Relaxed structures: LaPtGaN

In LaPtGaN, every Pt atom was replaced by Pd or Ir. Each began in the structure of LaPtGaN, and the atoms and the lattice relaxed within its symmetry.

LaPtGaN (P4/nmm), relaxed in LDA (VASP):
{"group": "P4/nmm", "origin": 2, "cell": {"a": 3.9, "c": 8.893}, "sites": [["Ga", "2c", 0.25, 0.25, 0.1697], ["La", "2c", 0.25, 0.25, 0.644], ["N", "2c", 0.25, 0.25, 0.3838], ["Pt", "2a", 0.25, 0.75, 0]]}

LaPtGaN (P4/nmm), relaxed in r2SCAN+SOC (our DFT code):
{"group": "P4/nmm", "origin": 2, "cell": {"a": 3.969, "c": 8.942}, "sites": [["Ga", "2c", 0.25, 0.25, 0.1672], ["La", "2c", 0.25, 0.25, 0.6449], ["N", "2c", 0.25, 0.25, 0.3828], ["Pt", "2a", 0.25, 0.75, 0]]}

LaPtGaN (P4/nmm), relaxed in HSE03 (our DFT code):
{"group": "P4/nmm", "origin": 2, "cell": {"a": 3.956, "c": 8.995}, "sites": [["Ga", "2c", 0.25, 0.25, 0.1684], ["La", "2c", 0.25, 0.25, 0.6434], ["N", "2c", 0.25, 0.25, 0.3833], ["Pt", "2a", 0.25, 0.75, 0]]}

LaPtGaN (P4/nmm), relaxed in HSE06 (our DFT code):
{"group": "P4/nmm", "origin": 2, "cell": {"a": 3.953, "c": 8.989}, "sites": [["Ga", "2c", 0.25, 0.25, 0.1684], ["La", "2c", 0.25, 0.25, 0.6437], ["N", "2c", 0.25, 0.25, 0.3834], ["Pt", "2a", 0.25, 0.75, 0]]}

LaPtGaN (P4/nmm), relaxed in optB88-vdW (CP2K):
{"group": "P4/nmm", "origin": 2, "cell": {"a": 3.995, "c": 9.076}, "sites": [["Ga", "2c", 0.25, 0.25, 0.1676], ["La", "2c", 0.25, 0.25, 0.6439], ["N", "2c", 0.25, 0.25, 0.3834], ["Pt", "2a", 0.25, 0.75, 0]]}

LaPdGaN (P4/nmm), relaxed in LDA (VASP):
{"group": "P4/nmm", "origin": 2, "cell": {"a": 3.855, "c": 9.01}, "sites": [["Ga", "2c", 0.25, 0.25, 0.1692], ["La", "2c", 0.25, 0.25, 0.6412], ["N", "2c", 0.25, 0.25, 0.3826], ["Pd", "2a", 0.25, 0.75, 0]]}

LaPdGaN (P4/nmm), relaxed in HSE03 (our DFT code):
{"group": "P4/nmm", "origin": 2, "cell": {"a": 3.933, "c": 9.102}, "sites": [["Ga", "2c", 0.25, 0.25, 0.1678], ["La", "2c", 0.25, 0.25, 0.6398], ["N", "2c", 0.25, 0.25, 0.3822], ["Pd", "2a", 0.25, 0.75, 0]]}

LaPdGaN (P4/nmm), relaxed in HSE06 (our DFT code):
{"group": "P4/nmm", "origin": 2, "cell": {"a": 3.931, "c": 9.095}, "sites": [["Ga", "2c", 0.25, 0.25, 0.1676], ["La", "2c", 0.25, 0.25, 0.6401], ["N", "2c", 0.25, 0.25, 0.3822], ["Pd", "2a", 0.25, 0.75, 0]]}

LaPdGaN (P4/nmm), relaxed in optB88-vdW (CP2K):
{"group": "P4/nmm", "origin": 2, "cell": {"a": 3.955, "c": 9.229}, "sites": [["Ga", "2c", 0.25, 0.25, 0.168], ["La", "2c", 0.25, 0.25, 0.6402], ["N", "2c", 0.25, 0.25, 0.3829], ["Pd", "2a", 0.25, 0.75, 0]]}

LaIrGaN (P4/nmm), relaxed in PBEsol (our DFT code):
{"group": "P4/nmm", "origin": 2, "cell": {"a": 3.937, "c": 8.798}, "sites": [["Ga", "2c", 0.25, 0.25, 0.1658], ["Ir", "2a", 0.25, 0.75, 0], ["La", "2c", 0.25, 0.25, 0.6481], ["N", "2c", 0.25, 0.25, 0.3838]]}

LaIrGaN (P4/nmm), relaxed in BEEF-vdW (VASP):
{"group": "P4/nmm", "origin": 2, "cell": {"a": 4.031, "c": 8.823}, "sites": [["Ga", "2c", 0.25, 0.25, 0.1644], ["Ir", "2a", 0.25, 0.75, 0], ["La", "2c", 0.25, 0.25, 0.6492], ["N", "2c", 0.25, 0.25, 0.3851]]}

LaIrGaN (P4/nmm), relaxed in LDA (VASP):
{"group": "P4/nmm", "origin": 2, "cell": {"a": 3.914, "c": 8.745}, "sites": [["Ga", "2c", 0.25, 0.25, 0.1662], ["Ir", "2a", 0.25, 0.75, 0], ["La", "2c", 0.25, 0.25, 0.6482], ["N", "2c", 0.25, 0.25, 0.3835]]}

LaIrGaN (P4/nmm), relaxed in r2SCAN+SOC (our DFT code):
{"group": "P4/nmm", "origin": 2, "cell": {"a": 3.979, "c": 8.804}, "sites": [["Ga", "2c", 0.25, 0.25, 0.1633], ["Ir", "2a", 0.25, 0.75, 0], ["La", "2c", 0.25, 0.25, 0.6488], ["N", "2c", 0.25, 0.25, 0.3823]]}

LaIrGaN (P4/nmm), relaxed in HSE03 (our DFT code):
{"group": "P4/nmm", "origin": 2, "cell": {"a": 4.005, "c": 8.712}, "sites": [["Ga", "2c", 0.25, 0.25, 0.1606], ["Ir", "2a", 0.25, 0.75, 0], ["La", "2c", 0.25, 0.25, 0.6494], ["N", "2c", 0.25, 0.25, 0.3822]]}

LaIrGaN (P4/nmm), relaxed in HSE06 (our DFT code):
{"group": "P4/nmm", "origin": 2, "cell": {"a": 4.01, "c": 8.687}, "sites": [["Ga", "2c", 0.25, 0.25, 0.1598], ["Ir", "2a", 0.25, 0.75, 0], ["La", "2c", 0.25, 0.25, 0.65], ["N", "2c", 0.25, 0.25, 0.3822]]}

LaIrGaN (P4/nmm), held on the lattice of LaPtGaN, relaxed in r2SCAN (our DFT code):
{"group": "P4/nmm", "origin": 2, "cell": {"a": 3.973, "c": 8.944}, "sites": [["Ga", "2c", 0.25, 0.25, 0.1626], ["Ir", "2a", 0.25, 0.75, 0], ["La", "2c", 0.25, 0.25, 0.6466], ["N", "2c", 0.25, 0.25, 0.3808]]}

LaIrGaN (P4/nmm), held on the lattice of LaPtGaN, relaxed in PBEsol (our DFT code):
{"group": "P4/nmm", "origin": 2, "cell": {"a": 3.927, "c": 8.948}, "sites": [["Ga", "2c", 0.25, 0.25, 0.166], ["Ir", "2a", 0.25, 0.75, 0], ["La", "2c", 0.25, 0.25, 0.6456], ["N", "2c", 0.25, 0.25, 0.3826]]}

LaIrGaN (P4/nmm), held on the lattice of LaPtGaN, relaxed in BEEF-vdW (VASP):
{"group": "P4/nmm", "origin": 2, "cell": {"a": 4.012, "c": 9.038}, "sites": [["Ga", "2c", 0.25, 0.25, 0.1649], ["Ir", "2a", 0.25, 0.75, 0], ["La", "2c", 0.25, 0.25, 0.646], ["N", "2c", 0.25, 0.25, 0.3835]]}

LaIrGaN (P4/nmm), held on the lattice of LaPtGaN, relaxed in LDA (VASP):
{"group": "P4/nmm", "origin": 2, "cell": {"a": 3.9, "c": 8.894}, "sites": [["Ga", "2c", 0.25, 0.25, 0.1666], ["Ir", "2a", 0.25, 0.75, 0], ["La", "2c", 0.25, 0.25, 0.6456], ["N", "2c", 0.25, 0.25, 0.3823]]}

LaIrGaN (P4/nmm), held on the lattice of LaPtGaN, relaxed in r2SCAN+SOC (our DFT code):
{"group": "P4/nmm", "origin": 2, "cell": {"a": 3.969, "c": 8.942}, "sites": [["Ga", "2c", 0.25, 0.25, 0.1636], ["Ir", "2a", 0.25, 0.75, 0], ["La", "2c", 0.25, 0.25, 0.6467], ["N", "2c", 0.25, 0.25, 0.3812]]}

LaIrGaN (P4/nmm), held on the lattice of LaPtGaN, relaxed in HSE03 (our DFT code):
{"group": "P4/nmm", "origin": 2, "cell": {"a": 3.956, "c": 8.995}, "sites": [["Ga", "2c", 0.25, 0.25, 0.1626], ["Ir", "2a", 0.25, 0.75, 0], ["La", "2c", 0.25, 0.25, 0.6451], ["N", "2c", 0.25, 0.25, 0.3804]]}

LaIrGaN (P4/nmm), held on the lattice of LaPtGaN, relaxed in HSE06 (our DFT code):
{"group": "P4/nmm", "origin": 2, "cell": {"a": 3.954, "c": 8.988}, "sites": [["Ga", "2c", 0.25, 0.25, 0.1619], ["Ir", "2a", 0.25, 0.75, 0], ["La", "2c", 0.25, 0.25, 0.6457], ["N", "2c", 0.25, 0.25, 0.3803]]}
